Computed properties of CuAlGaSe4 (I-4)

This crystal was built from ZnAl2Se4 (I-4) by replacing 50% of the Al by Ga in an ordered pattern, then replacing Zn by Cu.

Structure relaxed by PBEsol in a DFT program. Relaxed separately: the machine-learned potential PET-MAD-S 1.6 and r2SCAN.

Computing times, on virtual CPUs of a shared Intel Xeon (Granite Rapids) server
Method | k-points | One run
PBEsol | 9×9×9 | 2.9 min on 1 CPU
r2SCAN | 9×9×9 | 2.9 min on 2 CPUs
PET-MAD-S 1.6 | n/a | under 1 s on 1 CPU
One run is the wall time to compute the 7-atom cell from scratch, at fixed geometry with those k-points, plus any analysis of its bands, orbitals and charges, which differs between methods.

The density of states is a broadened average over interpolated bands, and can be 20% or more from the value at the Fermi level itself.

Method | Formation energy (eV/atom) | Volume per atom (Å³) | Bulk modulus (GPa) | Density of states at E_F (states/eV per atom)
PBEsol | −0.499 | 22.52 | n/a | 0.68
PET-MAD-S 1.6 | −0.646 | 23.62 | 41 | n/a
r2SCAN | −0.634 | 23.43 | n/a | 0.78

It has no band gap in PBEsol.

At 0 K, PET-MAD-S 1.6 finds no imaginary vibration in a supercell of 56 atoms.

The crystal is tetragonal (I-4). Its primitive cell in extended XYZ format, in Å:
7
Lattice="-2.698 2.698 5.4131 2.698 -2.698 5.4131 2.698 2.698 -5.4131" pbc="T T T"
Ga 2.698 0 2.707
Al 0 0 5.413
Cu 0 0 0
Se 1.476 -1.259 6.841
Se 1.439 1.222 -1.427
Se 1.259 1.476 3.986
Se 1.222 3.957 1.427